Relaxed structures: AgGaTe2

In AgGaTe2, every Ga atom was replaced by Al or In. Each began in the structure of AgGaTe2, and the atoms and the lattice relaxed within its symmetry.

AgGaTe2 (R3m), unstable to distortion according to a learned potential, relaxed in LDA (SIESTA):
{"group": "R3m", "cell": {"a": 4.18, "c": 19.033}, "sites": [["Ag", "3a", 0, 0, 0.3678], ["Ga", "3a", 0, 0, 0.6352], ["Te", "3a", 0, 0, 0.1068], ["Te", "3a", 0, 0, 0.8903]]}

AgAlTe2 (R3m), unstable to distortion according to a learned potential, relaxed in rev-vdW-DF2 (VASP):
{"group": "R3m", "cell": {"a": 4.243, "c": 19.409}, "sites": [["Ag", "3a", 0, 0, 0.6316], ["Al", "3a", 0, 0, 0.3647], ["Te", "3a", 0, 0, 0.1058], ["Te", "3a", 0, 0, 0.8979]]}

AgAlTe2 (R3m), unstable to distortion according to a learned potential, relaxed in LDA (SIESTA):
{"group": "R3m", "cell": {"a": 4.18, "c": 19.067}, "sites": [["Ag", "3a", 0, 0, 0.6332], ["Al", "3a", 0, 0, 0.3634], ["Te", "3a", 0, 0, 0.1063], ["Te", "3a", 0, 0, 0.897]]}

AgInTe2 (R3m), relaxed in rev-vdW-DF2 (VASP):
{"group": "R3m", "cell": {"a": 4.424, "c": 19.597}, "sites": [["Ag", "3a", 0, 0, 0.6223], ["In", "3a", 0, 0, 0.3667], ["Te", "3a", 0, 0, 0.1133], ["Te", "3a", 0, 0, 0.8978]]}

AgInTe2 (R3m), relaxed in LDA (SIESTA):
{"group": "R3m", "cell": {"a": 4.339, "c": 19.228}, "sites": [["Ag", "3a", 0, 0, 0.3756], ["In", "3a", 0, 0, 0.6346], ["Te", "3a", 0, 0, 0.1035], ["Te", "3a", 0, 0, 0.8863]]}

AgAlTe2 (R3m), held on the lattice of AgGaTe2, relaxed in rev-vdW-DF2 (VASP):
{"group": "R3m", "cell": {"a": 4.257, "c": 19.382}, "sites": [["Ag", "3a", 0, 0, 0.6315], ["Al", "3a", 0, 0, 0.3647], ["Te", "3a", 0, 0, 0.1057], ["Te", "3a", 0, 0, 0.8981]]}

AgAlTe2 (R3m), held on the lattice of AgGaTe2, relaxed in LDA (SIESTA):
{"group": "R3m", "cell": {"a": 4.18, "c": 19.035}, "sites": [["Ag", "3a", 0, 0, 0.6333], ["Al", "3a", 0, 0, 0.3634], ["Te", "3a", 0, 0, 0.1064], ["Te", "3a", 0, 0, 0.897]]}
